Relaxed structures: AgInSe2

The amount of Zn in AgInSe2 was varied, by putting it in place of one In atom in cells of 28 and 16 atoms. In each cell the atoms and the lattice relaxed.

Zn substituting for In in AgInSe2 (R-3m), 14.3% Zn, relaxed in PBEsol (VASP):
{"group": "R-3", "cell": {"a": 10.358, "c": 19.262}, "sites": [["Ag", "3b", 0, 0, 0.5], ["Ag", "18f", 0.0413, 0.8028, 0.1677], ["In", "18f", 0.0517, 0.8102, 0.667], ["Se", "6c", 0, 0, 0.25], ["Se", "18f", 0.0436, 0.8157, 0.9183], ["Se", "18f", 0.0508, 0.8113, 0.4173], ["Zn", "3a", 0, 0, 0]]}

Zn substituting for In in AgInSe2 (R-3m), 14.3% Zn, relaxed in r2SCAN (VASP):
{"group": "R-3", "cell": {"a": 10.432, "c": 19.752}, "sites": [["Ag", "3b", 0, 0, 0.5], ["Ag", "18f", 0.0405, 0.8023, 0.1677], ["In", "18f", 0.0514, 0.8097, 0.6667], ["Se", "6c", 0, 0, 0.2541], ["Se", "18f", 0.0448, 0.814, 0.9213], ["Se", "18f", 0.0503, 0.8111, 0.4138], ["Zn", "3a", 0, 0, 0]]}

Zn substituting for In in AgInSe2 (R-3m), 25% Zn, relaxed in PBEsol (VASP):
16
Lattice="-3.9106 -6.7738 0.044 3.9106 -6.7738 0.044 0 4.4737 6.3797" pbc="T T T"
Ag 1.944 -3.383 0.035
Ag 1.944 -10.157 0.079
Ag -0.012 -6.77 0.057
Ag 3.899 -6.77 0.057
Se -1.916 -5.722 1.604
Se 1.893 -5.722 1.604
Se -0.012 -2.282 1.623
Se -0.011 -9.347 1.817
In -0.012 -4.534 3.246
Zn 3.898 -4.534 3.246
In 1.944 -1.147 3.224
In 1.944 -7.92 3.269
Se -0.011 0.28 4.676
Se -0.012 -6.785 4.87
Se -1.916 -3.345 4.889
Se 1.893 -3.345 4.889
